Computed properties of Ba3In2As4 (C2/c)

Ba3In2As4 was built from Ba3In2P4 (C2/c) by replacing P by As.

Method
Our DFT code relaxed the cell in r2SCAN, with our DFT code's soft PAW datasets, plane waves to 500 eV, Gaussian smearing of 0.02 eV. That geometry also served for the hybrid HSE06 (our DFT code). A copy was also relaxed with PBEsol (our DFT code).

Computing times, on virtual CPUs of a shared AMD EPYC server
Method | k-points | One run
r2SCAN (our DFT code) | 3×3×3 | 88 s on 2 CPUs
PBEsol (our DFT code) | 3×3×3 | 76 s on 1 CPU
HLE17 (VASP) | 3×3×3 | not given
r2SCAN+D4 (our DFT code) | 3×3×3 | 44 s on 2 CPUs
HSE06 (our DFT code) | 2×2×2 | 74 s on 2 CPUs
DD-r2SCANH (our DFT code) | 2×2×2 | 93 s on 2 CPUs
One run is the wall time to compute the 18-atom cell from scratch, at fixed geometry with those k-points, plus any analysis of its bands, orbitals and charges, which differs between methods. One run of DD-r2SCANH (our DFT code) leaves out the run for its permittivity.

Structure
The crystal is monoclinic (C2/c). Its primitive cell in fractional coordinates:
a, b, c = 9.119, 9.119, 7.294 Å; α, β, γ = 89.92°, 89.92°, 75.73°
As 0.7884 0.4411 0.0269
As 0.2116 0.5589 0.9731
As 0.5589 0.2116 0.4731
As 0.4411 0.7884 0.5269
As 0.0698 0.2434 0.567
As 0.9302 0.7566 0.433
As 0.7566 0.9302 0.933
As 0.2434 0.0698 0.067
In 0.0807 0.3265 0.9158
In 0.9193 0.6735 0.0842
In 0.6735 0.9193 0.5842
In 0.3265 0.0807 0.4158
Ba 0.9014 0.0986 0.25
Ba 0.0986 0.9014 0.75
Ba 0.7522 0.4956 0.5431
Ba 0.2478 0.5044 0.4569
Ba 0.5044 0.2478 0.9569
Ba 0.4956 0.7522 0.0431

Stability
At 0 K, r2SCAN finds no imaginary vibration at the zone centre.

Properties
Property | r2SCAN | HSE06 | PBEsol
Band gap (eV) | 1.17 | 1.37 | 0.75
Formation energy (eV/atom) | −1.085 | n/a | −0.859
Volume per atom (Å³) | 32.66 | n/a | 31.42
Bulk modulus (GPa) | n/a | n/a | 40
Harmonic-mean electron mass (m_e) | 0.183 | n/a | 0.134
Harmonic-mean hole mass (m_e) | 0.34 | n/a | 0.25

In r2SCAN the gap is direct; the valence edge is mainly As p.